Sc6Co6NiAl16 (Fm-3m)

The starting structure is that of Sc6Ni7Al16 (Fm-3m), with the Ni on one of its sites replaced by Co.

VASP relaxed the atoms and the lattice in PBE, with PBE PAW potentials (Al, Sc_sv, Co, Ni_pv), a 520 eV cutoff, Gaussian smearing of 0.1 eV and 4×4×4 k-points along the computed cell's own vectors. The spins are collinear and spin–orbit coupling is left out, so no moment has an orbital part. An atom's moment is the part within a sphere round it, so the atoms' moments needn't add up to the cell's.

Computing times, on virtual CPUs of a shared Intel Xeon server
Method | k-points | Work | Runs | Total CPU time
PBE (VASP) | 4×4×4 | 1 cell of 29 atoms, relaxed | 4 | 4.3 h
A total includes any relaxation, mostly from another method's geometry, and further runs for band edges, spin states, other properties or references, whose cells and meshes can differ.

The PBE formation energy is against the pure elements, each relaxed by the same method, and has no fitted corrections. In a test on known compounds, such values lay typically 0.05 eV per atom from measured enthalpies, and over 0.18 in one case of ten. It doesn't show whether the crystal is stable against other compounds.

The crystal is cubic, Fm-3m (No. 225), with a = 12.070 Å. These and the sites are of the conventional cell, and the computed one has 29 atoms.

Element | Site | Position | Spin moment in PBE (μB)
Al | 32f | 0.1198, 0.1198, 0.1198 | 0.00
Al | 32f | 0.1662, 0.1662, 0.3338 | 0.00
Sc | 24e | 0, 0, 0.2962 | 0.00
Co | 24d | 0, 1/4, 1/4 | 0.00
Ni | 4a | 0, 0, 0 | 0.00

Net spin moment of the 29-atom cell: PBE gives 0.00 μB
Formation energy: PBE gives −0.570 eV/atom
Volume: PBE gives 15.16 Å³ per atom

In PBE the state given has no atom with a moment of 0.1 μB or more, and no gap or one of under 0.1 eV. Its spins started with sizes of 2.5 μB on Co and 1.5 μB on Ni. The crystal was first relaxed from a start with parallel spins, and two other patterns of signs were then tried at that geometry. Both ended with much the same moments as the first. An order that wasn't tried may lie lower. The relaxation kept the symmetry of the atoms and their starting spins. Any distortions of under 0.02 Å were then averaged out.